Hf5Si4N (R-3m)

Hf5Si4N was built from Hf5C4N (R-3m; itself made from HfC by substitution) by replacing C by Si.

VASP relaxed the cell in r2SCAN, with PBE PAW potentials (N, Si, Hf_pv), a 520 eV cutoff, Gaussian smearing of 0.1 eV. A copy was also relaxed with PBEsol (VASP) and the machine-learned potential MACE-MPA-0.

Computing times, on virtual CPUs of a shared Intel Xeon server
Method | k-points | One run
r2SCAN (VASP) | 9×9×9 | 4.1 min on 4 CPUs
PBEsol (VASP) | 9×9×9 | 3.6 min on 2 CPUs
revTPSS (VASP) | 9×9×9 | 15 min on 4 CPUs
MACE-MPA-0 | n/a | under 1 s on 1 CPU
One run is the wall time to compute the 10-atom cell from scratch, at fixed geometry with those k-points, plus any analysis of its bands, orbitals and charges, which differs between methods.

The density of states is a broadened average over interpolated bands, and can be 20% or more from the value at the Fermi level itself.

The crystal is trigonal (R-3m). Its primitive cell in fractional coordinates:
a, b, c = 3.592, 3.592, 15.638 Å; α, β, γ = 96.59°, 83.41°, 120°
Si 0.2983 0.7017 0.1052
Si 0.8949 0.1051 0.3153
Si 0.1051 0.8949 0.6847
Si 0.7017 0.2983 0.8948
N 0.5 0.5 0.5
Hf 0 0 0
Hf 0.5965 0.4035 0.2105
Hf 0.1922 0.8078 0.4233
Hf 0.8078 0.1922 0.5767
Hf 0.4035 0.5965 0.7895

At 0 K, MACE-MPA-0 finds a vibration that is very soft or unstable.

Property | r2SCAN | PBEsol | MACE-MPA-0
Formation energy (eV/atom) | −0.716 | −0.731 | −0.711
Volume per atom (Å³) | 17.32 | 16.94 | 17.26
Bulk modulus (GPa) | n/a | n/a | 142
Density of states at E_F (states/eV per atom) | 0.41 | 0.41 | n/a

It has no band gap in r2SCAN, and the states at the Fermi level are mainly Hf d and Si p.